Relaxed structures: In3Ga3PSb5

Biaxial strain was applied to In3Ga3PSb5 in the (001) plane. Positive strain is tensile. Indices refer to the conventional cell of the ordered crystal (Pmm2). On the tetragonal axes of the simpler crystal in which Ga and In aren't told apart, (001) is of the type {001}. The atoms and the rest of the lattice relaxed, so that the only stress is the imposed one.

In3Ga3PSb5 (Pmm2), -1.2% biaxial strain in the (001) plane, relaxed in r2SCAN (VASP):
{"group": "Pmm2", "cell": {"a": 5.487, "b": 5.537, "c": 9.879}, "sites": [["Ga", "1a", 0, 0, 0.1515], ["Ga", "1a", 0, 0, 0.4282], ["Ga", "1d", 0.5, 0.5, 0.9587], ["In", "1a", 0, 0, 0.7466], ["In", "1d", 0.5, 0.5, 0.288], ["In", "1d", 0.5, 0.5, 0.6649], ["P", "1b", 0, 0.5, 0.6814], ["Sb", "1b", 0, 0.5, 0.0544], ["Sb", "1b", 0, 0.5, 0.4171], ["Sb", "1c", 0.5, 0, 0.1918], ["Sb", "1c", 0.5, 0, 0.5375], ["Sb", "1c", 0.5, 0, 0.8798]]}

In3Ga3PSb5 (Pmm2), -1.2% biaxial strain in the (001) plane, relaxed in PBEsol (VASP):
{"group": "Pmm2", "cell": {"a": 5.448, "b": 5.497, "c": 9.35}, "sites": [["Ga", "1a", 0, 0, 0.1115], ["Ga", "1a", 0, 0, 0.4163], ["Ga", "1d", 0.5, 0.5, 0.9772], ["In", "1a", 0, 0, 0.7496], ["In", "1d", 0.5, 0.5, 0.3007], ["In", "1d", 0.5, 0.5, 0.6642], ["P", "1b", 0, 0.5, 0.7183], ["Sb", "1b", 0, 0.5, 0.0305], ["Sb", "1b", 0, 0.5, 0.4136], ["Sb", "1c", 0.5, 0, 0.2015], ["Sb", "1c", 0.5, 0, 0.5376], ["Sb", "1c", 0.5, 0, 0.879]]}

In3Ga3PSb5 (Pmm2), -2.4% biaxial strain in the (001) plane, relaxed in r2SCAN (VASP):
{"group": "Pmm2", "cell": {"a": 5.42, "b": 5.47, "c": 10.013}, "sites": [["Ga", "1a", 0, 0, 0.1554], ["Ga", "1a", 0, 0, 0.4278], ["Ga", "1d", 0.5, 0.5, 0.9571], ["In", "1a", 0, 0, 0.7462], ["In", "1d", 0.5, 0.5, 0.2901], ["In", "1d", 0.5, 0.5, 0.665], ["P", "1b", 0, 0.5, 0.6793], ["Sb", "1b", 0, 0.5, 0.0558], ["Sb", "1b", 0, 0.5, 0.4183], ["Sb", "1c", 0.5, 0, 0.1856], ["Sb", "1c", 0.5, 0, 0.5382], ["Sb", "1c", 0.5, 0, 0.8812]]}

In3Ga3PSb5 (Pmm2), -2.4% biaxial strain in the (001) plane, relaxed in PBEsol (VASP):
{"group": "Pmm2", "cell": {"a": 5.381, "b": 5.43, "c": 9.709}, "sites": [["Ga", "1a", 0, 0, 0.1273], ["Ga", "1a", 0, 0, 0.4144], ["Ga", "1d", 0.5, 0.5, 0.9655], ["In", "1a", 0, 0, 0.747], ["In", "1d", 0.5, 0.5, 0.2972], ["In", "1d", 0.5, 0.5, 0.6664], ["P", "1b", 0, 0.5, 0.6942], ["Sb", "1b", 0, 0.5, 0.0512], ["Sb", "1b", 0, 0.5, 0.4232], ["Sb", "1c", 0.5, 0, 0.1972], ["Sb", "1c", 0.5, 0, 0.5349], ["Sb", "1c", 0.5, 0, 0.8815]]}

In3Ga3PSb5 (Pmm2), -3.6% biaxial strain in the (001) plane, relaxed in r2SCAN (VASP):
{"group": "Pmm2", "cell": {"a": 5.354, "b": 5.403, "c": 10.108}, "sites": [["Ga", "1a", 0, 0, 0.1573], ["Ga", "1a", 0, 0, 0.4264], ["Ga", "1d", 0.5, 0.5, 0.9566], ["In", "1a", 0, 0, 0.7461], ["In", "1d", 0.5, 0.5, 0.292], ["In", "1d", 0.5, 0.5, 0.6656], ["P", "1b", 0, 0.5, 0.6782], ["Sb", "1b", 0, 0.5, 0.0565], ["Sb", "1b", 0, 0.5, 0.4196], ["Sb", "1c", 0.5, 0, 0.1826], ["Sb", "1c", 0.5, 0, 0.5381], ["Sb", "1c", 0.5, 0, 0.881]]}

In3Ga3PSb5 (Pmm2), -3.6% biaxial strain in the (001) plane, relaxed in PBEsol (VASP):
{"group": "Pmm2", "cell": {"a": 5.315, "b": 5.363, "c": 9.836}, "sites": [["Ga", "1a", 0, 0, 0.1302], ["Ga", "1a", 0, 0, 0.4119], ["Ga", "1d", 0.5, 0.5, 0.9634], ["In", "1a", 0, 0, 0.7467], ["In", "1d", 0.5, 0.5, 0.2987], ["In", "1d", 0.5, 0.5, 0.6672], ["P", "1b", 0, 0.5, 0.6919], ["Sb", "1b", 0, 0.5, 0.0529], ["Sb", "1b", 0, 0.5, 0.4254], ["Sb", "1c", 0.5, 0, 0.1952], ["Sb", "1c", 0.5, 0, 0.5344], ["Sb", "1c", 0.5, 0, 0.8821]]}

In3Ga3PSb5 (Pmm2), -3.6% biaxial strain in the (001) plane, other dimensions held, relaxed in r2SCAN (VASP):
{"group": "Pmm2", "cell": {"a": 5.354, "b": 5.403, "c": 9.401}, "sites": [["Ga", "1a", 0, 0, 0.1358], ["Ga", "1a", 0, 0, 0.4251], ["Ga", "1d", 0.5, 0.5, 0.9631], ["In", "1a", 0, 0, 0.7534], ["In", "1d", 0.5, 0.5, 0.2901], ["In", "1d", 0.5, 0.5, 0.662], ["P", "1b", 0, 0.5, 0.6945], ["Sb", "1b", 0, 0.5, 0.0461], ["Sb", "1b", 0, 0.5, 0.4145], ["Sb", "1c", 0.5, 0, 0.199], ["Sb", "1c", 0.5, 0, 0.5352], ["Sb", "1c", 0.5, 0, 0.8811]]}

In3Ga3PSb5 (Pmm2), -3.6% biaxial strain in the (001) plane, other dimensions held, relaxed in PBEsol (VASP):
{"group": "Pmm2", "cell": {"a": 5.315, "b": 5.363, "c": 9.279}, "sites": [["Ga", "1a", 0, 0, 0.1156], ["Ga", "1a", 0, 0, 0.415], ["Ga", "1d", 0.5, 0.5, 0.9735], ["In", "1a", 0, 0, 0.748], ["In", "1d", 0.5, 0.5, 0.2981], ["In", "1d", 0.5, 0.5, 0.6634], ["P", "1b", 0, 0.5, 0.7184], ["Sb", "1b", 0, 0.5, 0.0345], ["Sb", "1b", 0, 0.5, 0.4186], ["Sb", "1c", 0.5, 0, 0.1999], ["Sb", "1c", 0.5, 0, 0.5355], ["Sb", "1c", 0.5, 0, 0.8798]]}
